Relaxed structures: W2S3Se

Biaxial strain was applied to W2S3Se in the (0001) plane. Positive strain is tensile. The atoms and the rest of the lattice relaxed, so that the only stress is the imposed one.

W2S3Se (P-3m1), -1.2% biaxial strain in the (0001) plane, relaxed in PBE+D3(BJ):
{"group": "P-3m1", "cell": {"a": 3.146, "c": 24.72}, "sites": [["S", "2d", "1/3", "2/3", 0.1955], ["S", "2d", "1/3", "2/3", 0.559], ["S", "2d", "1/3", "2/3", 0.6867], ["Se", "2d", "1/3", "2/3", 0.0615], ["W", "2d", "1/3", "2/3", 0.3771], ["W", "2d", "1/3", "2/3", 0.8679]]}

W2S3Se (P-3m1), +1.2% biaxial strain in the (0001) plane, relaxed in PBE+D3(BJ):
{"group": "P-3m1", "cell": {"a": 3.222, "c": 24.522}, "sites": [["S", "2d", "1/3", "2/3", 0.1947], ["S", "2d", "1/3", "2/3", 0.5597], ["S", "2d", "1/3", "2/3", 0.6862], ["Se", "2d", "1/3", "2/3", 0.062], ["W", "2d", "1/3", "2/3", 0.3771], ["W", "2d", "1/3", "2/3", 0.868]]}

W2S3Se (P-3m1), +2.4% biaxial strain in the (0001) plane, relaxed in PBE+D3(BJ):
{"group": "P-3m1", "cell": {"a": 3.26, "c": 24.428}, "sites": [["S", "2d", "1/3", "2/3", 0.1944], ["S", "2d", "1/3", "2/3", 0.56], ["S", "2d", "1/3", "2/3", 0.6859], ["Se", "2d", "1/3", "2/3", 0.0623], ["W", "2d", "1/3", "2/3", 0.377], ["W", "2d", "1/3", "2/3", 0.8681]]}

W2S3Se (P-3m1), +2.4% biaxial strain in the (0001) plane, other dimensions held, relaxed in PBE+D3(BJ):
{"group": "P-3m1", "cell": {"a": 3.26, "c": 24.621}, "sites": [["S", "2d", "1/3", "2/3", 0.1938], ["S", "2d", "1/3", "2/3", 0.5605], ["S", "2d", "1/3", "2/3", 0.6855], ["Se", "2d", "1/3", "2/3", 0.0627], ["W", "2d", "1/3", "2/3", 0.377], ["W", "2d", "1/3", "2/3", 0.8681]]}
